Computed properties of SnNb2S6 (P-3m1)

This crystal was modelled from SnPt2S6 (P-3m1; itself made from PtS2 by substitution) by replacing Pt by Nb.

Method
PBE+D3(BJ): plane-wave DFT (our DFT code), gave the structure
r2SCAN+rVV10: meta-GGA DFT (our DFT code), relaxed for itself

Computing times, on virtual CPUs of a shared Intel Xeon (Granite Rapids) server
Method | k-points | One run
PBE+D3(BJ) (our DFT code) | 10×10×2 | 39 s on 1 CPU
r2SCAN+rVV10 (our DFT code) | 10×10×2 | 58 s on 1 CPU
HSE06 (VASP) | 6×6×1 | not given
One run is the wall time to compute the 9-atom cell from scratch, at fixed geometry with those k-points, plus any analysis of its bands, orbitals and charges, which differs between methods.

The density of states is a broadened average over interpolated bands, and can be 20% or more from the value at the Fermi level itself. The formation energy's elemental references include the S8 molecule.

Structure
data_SnNb2S6
_symmetry_space_group_name_H-M 'P-3m1'
_symmetry_Int_Tables_number 164
_cell_length_a 3.448
_cell_length_b 3.448
_cell_length_c 17.245
_cell_angle_alpha 90
_cell_angle_beta 90
_cell_angle_gamma 120
loop_
_atom_site_label
_atom_site_fract_x
_atom_site_fract_y
_atom_site_fract_z
S1 0.3333 0.6667 0.0772
S2 0.3333 0.6667 0.4097
S3 0.6667 0.3333 0.2509
Sn1 0 0 0.5
Nb1 0 0 0.1641

Stability
At 0 K, PBE+D3(BJ) finds no imaginary vibration at the zone centre.

Properties
Formation energy (eV/atom): PBE+D3(BJ) gives −0.901, r2SCAN+rVV10 gives −1.006
Volume per atom (Å³): PBE+D3(BJ) gives 19.73, r2SCAN+rVV10 gives 20.68
Bulk modulus (GPa): PBE+D3(BJ) gives 46
Density of states at E_F (states/eV per atom): PBE+D3(BJ) gives 0.47, r2SCAN+rVV10 gives 0.47
Shear modulus (GPa): PBE+D3(BJ) gives 32
Highest phonon at Γ (cm⁻¹): PBE+D3(BJ) gives 386, r2SCAN+rVV10 gives 391

It has no band gap in PBE+D3(BJ), and the states at the Fermi level are mainly Nb d and S p.